Relaxed structures: HfZrSi2O8

In HfZrSi2O8, every Si atom was replaced by Ti or Ge. Each began in the structure of HfZrSi2O8, and the atoms and the lattice relaxed within its symmetry.

HfZrTi2O8 (I-4m2), relaxed in PBEsol:
{"group": "I-4m2", "cell": {"a": 6.771, "c": 6.34}, "sites": [["Hf", "2c", 0, 0.5, 0.25], ["O", "8i", 0, 0.1945, 0.3076], ["O", "8i", 0, 0.307, 0.944], ["Ti", "2b", 0, 0, 0.5], ["Ti", "2d", 0, 0.5, 0.75], ["Zr", "2a", 0, 0, 0]]}

HfZrTi2O8 (I-4m2), held on the lattice of HfZrSi2O8, relaxed in PBEsol:
{"group": "I-4m2", "cell": {"a": 6.599, "c": 5.971}, "sites": [["Hf", "2c", 0, 0.5, 0.25], ["O", "8i", 0, 0.1967, 0.3064], ["O", "8i", 0, 0.3046, 0.9453], ["Ti", "2b", 0, 0, 0.5], ["Ti", "2d", 0, 0.5, 0.75], ["Zr", "2a", 0, 0, 0]]}
